Y2ZnIn (Amm2)

This crystal was derived from Y2ZnAl (Amm2) by replacing Al by In.

Structure relaxed by r2SCAN in our DFT code. Relaxed separately: the hybrid HSE06 (our DFT code).

Computing times, on virtual CPUs of a shared Intel Xeon server
Method | k-points | One run
r2SCAN (our DFT code) | 9×11×11 | 2 min on 1 CPU
r2SCAN (VASP) | 9×11×11 | not given
r2SCAN+SOC (our DFT code) | 9×11×11 | 3.1 min on 2 CPUs
r2SCAN-L (VASP) | 9×11×11 | not given
HSE12 (our DFT code) | 7×9×9 | 2.3 min on 6 CPUs
HSE06 (our DFT code) | 7×9×9 | 3 min on 6 CPUs
One run is the wall time to compute the 4-atom cell from scratch, at fixed geometry with those k-points, plus any analysis of its bands, orbitals and charges, which differs between methods.

The plasma energy is the unscreened one, from the bands' slopes on the Fermi surface, which was sampled on a fine grid of its own, and not on the k-mesh. It is not the plasmon's energy, which is shifted by transitions between bands. Among metals that have been measured, Drude fits to optical data mostly come within 10% of such values for simple and noble metals. They are up to about 40% lower for transition metals and their compounds, and lower still for strongly correlated ones. The mean over directions is a root mean square. The product ρλ of resistivity and mean free path follows from the Fermi surface alone, which was sampled on a fine grid of its own, and not on the k-mesh. It assumes one mean free path λ for all electrons, and gives neither ρ nor λ by itself. The smaller it is, the less resistivity a thin film's or wire's surfaces add. As a guide to real films it is rough: among metals that have been measured, fits to resistivity against thickness match it for some, and are larger for most, at times tenfold. The mean over directions is a harmonic one. HSE06 tends to make a metal's bands too wide and its moments too large, so a GGA is often nearer to measurement.

The crystal is orthorhombic, Amm2 (No. 38), with a = 4.517 Å, b = 3.938 Å, c = 11.568 Å. Its sites are In 2b (1/2, 0, 0.5811); Zn 2a (0, 0, 0.7315); Y 2a (0, 0, 0.0015), 2b (1/2, 0, 0.3012).

At 0 K, PBEsol in our DFT code finds an imaginary vibration in a supercell of 192 atoms, which may only come from too few k-points, though HSE06 finds no imaginary vibration at the zone centre.

Property | r2SCAN | HSE06
Formation energy (eV/atom) | −0.488 | −0.478
Volume per atom (Å³) | 25.72 | 25.87
Drude plasma energy (mean over directions), in eV | 3.29 | n/a
Resistivity times mean free path, ρλ (mean over directions), in 10⁻¹⁶ Ω m² | 19.3 | n/a

It has no band gap in r2SCAN, and the states at the Fermi level are mainly Y d. It has none in HSE12 or HSE06 either.